Relaxed structures: CsFe2As2

Films of CsFe2As2 with (101) faces were cut to different thicknesses. Each has the bulk's composition, and bare surfaces. Indices refer to the conventional cell of the ordered crystal (I4/mmm). The in-plane lattice was held at the bulk's, and all atoms relaxed.

CsFe2As2 (I4/mmm), spin-polarized, relaxed in PBEsol (GPAW):
{"group": "I4/mmm", "cell": {"a": 3.706, "c": 15.239}, "sites": [["As", "4e", 0, 0, 0.3421], ["Cs", "2a", 0, 0, 0], ["Fe", "4d", 0, 0.5, 0.25]]}

The (101) surface of CsFe2As2 (I4/mmm), 7.2 Å film, spin-polarized, relaxed in PBEsol (GPAW):
10
Lattice="3.7084 0 0 -1.8542 7.8348 0 0 0 19.0604" pbc="T T F"
As 1.854 2.075 6.461
Fe 0 3.186 7.162
Cs 1.854 6.991 7.336
Fe 1.854 2.902 8.701
As 0 4.295 9.198
As 1.854 0.89 9.862
Fe 0 2.282 10.36
Cs 1.854 6.029 11.725
Fe 1.854 1.998 11.898
As 0 3.109 12.6
